Relaxed structures: MnCoPt3Ni3

In MnCoPt3Ni3, every Co atom was replaced by Fe or Pd. Each began in the structure of MnCoPt3Ni3, and the atoms and the lattice relaxed within its symmetry.

MnFePt3Ni3 (P4mm), spin-polarized, relaxed in PBEsol (VASP):
{"group": "P4mm", "cell": {"a": 3.747, "c": 7.235}, "sites": [["Fe", "1a", 0, 0, 0.5194], ["Mn", "1a", 0, 0, 0.9832], ["Ni", "1b", 0.5, 0.5, 0.9846], ["Ni", "2c", 0, 0.5, 0.7557], ["Pt", "1b", 0.5, 0.5, 0.519], ["Pt", "2c", 0, 0.5, 0.2413]]}
